Relaxed structures: VFe2Pt9

One point defect at a time was put into VFe2Pt9: V vacancy; V-on-Fe antisite; V-on-Pt antisite (site 1 of 4). The perfect cell has 48 atoms. Its lattice was held, and the atoms relaxed.

VFe2Pt9 (P4/mmm), spin-polarized, relaxed in r2SCAN:
{"group": "P4/mmm", "cell": {"a": 3.889, "c": 11.68}, "sites": [["Fe", "2g", 0, 0, 0.3346], ["Pt", "1c", 0.5, 0.5, 0], ["Pt", "2e", 0, 0.5, 0.5], ["Pt", "2h", 0.5, 0.5, 0.3337], ["Pt", "4i", 0, 0.5, 0.1662], ["V", "1a", 0, 0, 0]]}

A neutral V vacancy in VFe2Pt9 (P4/mmm), 48-atom cell, spin-polarized, relaxed in r2SCAN:
{"group": "I4/mmm", "cell": {"a": 7.779, "c": 23.36}, "sites": [["Fe", "4e", 0, 0, 0.1661], ["Fe", "4e", 0, 0, 0.3323], ["Fe", "8g", 0, 0.5, 0.1652], ["Pt", "8h", 0.2494, 0.2494, 0], ["Pt", "16m", 0.2499, 0.2499, 0.1666], ["Pt", "16n", 0, 0.2497, 0.4174], ["Pt", "16n", 0, 0.2501, 0.0828], ["Pt", "16n", 0, 0.2502, 0.25], ["V", "2b", 0, 0, 0.5], ["V", "4c", 0, 0.5, 0]]}

A neutral V vacancy in VFe2Pt9 (P4/mmm), 48-atom cell, spin-polarized, relaxed in PBEsol:
{"group": "I4/mmm", "cell": {"a": 7.723, "c": 23.17}, "sites": [["Fe", "4e", 0, 0, 0.1663], ["Fe", "4e", 0, 0, 0.3323], ["Fe", "8g", 0, 0.5, 0.1657], ["Pt", "8h", 0.2497, 0.2497, 0.5], ["Pt", "16m", 0.2498, 0.2498, 0.1663], ["Pt", "16n", 0, 0.2498, 0.4179], ["Pt", "16n", 0, 0.2501, 0.25], ["Pt", "16n", 0, 0.2505, 0.0824], ["V", "2b", 0, 0, 0.5], ["V", "4c", 0, 0.5, 0]]}

A neutral V-on-Fe antisite in VFe2Pt9 (P4/mmm), 48-atom cell, spin-polarized, relaxed in r2SCAN:
{"group": "I4mm", "cell": {"a": 7.779, "c": 23.36}, "sites": [["Fe", "2a", 0, 0, 0.3327], ["Fe", "2a", 0, 0, 0.6675], ["Fe", "2a", 0, 0, 0.8329], ["Fe", "4b", 0, 0.5, 0.1673], ["Fe", "4b", 0, 0.5, 0.333], ["Pt", "8c", 0.2493, 0.2493, 0.1668], ["Pt", "8c", 0.2496, 0.2496, 0.0001], ["Pt", "8c", 0.2499, 0.2499, 0.3331], ["Pt", "8d", 0, 0.2496, 0.2499], ["Pt", "8d", 0, 0.2496, 0.5831], ["Pt", "8d", 0, 0.2498, 0.417], ["Pt", "8d", 0, 0.2499, 0.75], ["Pt", "8d", 0, 0.25, 0.0835], ["Pt", "8d", 0, 0.2501, 0.9168], ["V", "2a", 0, 0, 0.167], ["V", "2a", 0, 0, 0.5], ["V", "2a", 0, 0, 0], ["V", "4b", 0, 0.5, 0.4994]]}

A neutral V-on-Fe antisite in VFe2Pt9 (P4/mmm), 48-atom cell, spin-polarized, relaxed in PBEsol:
{"group": "I4mm", "cell": {"a": 7.723, "c": 23.17}, "sites": [["Fe", "2a", 0, 0, 0.3328], ["Fe", "2a", 0, 0, 0.6678], ["Fe", "2a", 0, 0, 0.8323], ["Fe", "4b", 0, 0.5, 0.1673], ["Fe", "4b", 0, 0.5, 0.3328], ["Pt", "8c", 0.2485, 0.2485, 0.1664], ["Pt", "8c", 0.2499, 0.2499, 0.0002], ["Pt", "8c", 0.2499, 0.2499, 0.3334], ["Pt", "8d", 0, 0.2482, 0.0828], ["Pt", "8d", 0, 0.2485, 0.2494], ["Pt", "8d", 0, 0.2498, 0.4175], ["Pt", "8d", 0, 0.2501, 0.9175], ["Pt", "8d", 0, 0.2501, 0.7499], ["Pt", "8d", 0, 0.2502, 0.5825], ["V", "2a", 0, 0, 0.1696], ["V", "2a", 0, 0, 0.5], ["V", "2a", 0, 0, 0.9994], ["V", "4b", 0, 0.5, 0.4994]]}

A neutral V-on-Pt antisite (site 1 of 4) in VFe2Pt9 (P4/mmm), 48-atom cell, spin-polarized, relaxed in r2SCAN:
{"group": "I4/mmm", "cell": {"a": 7.779, "c": 23.36}, "sites": [["Fe", "16m", 0.2491, 0.2491, 0.3327], ["Pt", "2a", 0, 0, 0], ["Pt", "4c", 0, 0.5, 0], ["Pt", "4e", 0, 0, 0.1668], ["Pt", "4e", 0, 0, 0.3342], ["Pt", "8g", 0, 0.5, 0.167], ["Pt", "16n", 0, 0.2478, 0.4199], ["Pt", "16n", 0, 0.2497, 0.2498], ["Pt", "16n", 0, 0.251, 0.0835], ["V", "2b", 0, 0, 0.5], ["V", "8h", 0.2464, 0.2464, 0]]}

A neutral V-on-Pt antisite (site 1 of 4) in VFe2Pt9 (P4/mmm), 48-atom cell, spin-polarized, relaxed in PBEsol (doubtful):
{"group": "I4/mmm", "cell": {"a": 7.723, "c": 23.17}, "sites": [["Fe", "16m", 0.2492, 0.2492, 0.3325], ["Pt", "2a", 0, 0, 0], ["Pt", "4c", 0, 0.5, 0], ["Pt", "4e", 0, 0, 0.1662], ["Pt", "4e", 0, 0, 0.3341], ["Pt", "8g", 0, 0.5, 0.1667], ["Pt", "16n", 0, 0.2474, 0.42], ["Pt", "16n", 0, 0.2496, 0.2497], ["Pt", "16n", 0, 0.251, 0.0828], ["V", "2b", 0, 0, 0.5], ["V", "8h", 0.2486, 0.2486, 0.5]]}
